Relaxed structures: Hf2CN

In Hf2CN, every N atom was replaced by B, P or As. Each began in the structure of Hf2CN, and the atoms and the lattice relaxed within its symmetry.

Hf2CP (R-3m), relaxed in LDA (GPAW):
{"group": "R-3m", "cell": {"a": 3.383, "c": 17.51}, "sites": [["C", "3a", 0, 0, 0], ["Hf", "6c", 0, 0, 0.263], ["P", "3b", 0, 0, 0.5]]}

Hf2CB (R-3m), held on the lattice of Hf2CN, relaxed in LDA (GPAW):
{"group": "R-3m", "cell": {"a": 3.201, "c": 15.675}, "sites": [["B", "3b", 0, 0, 0.5], ["C", "3a", 0, 0, 0], ["Hf", "6c", 0, 0, 0.2536]]}
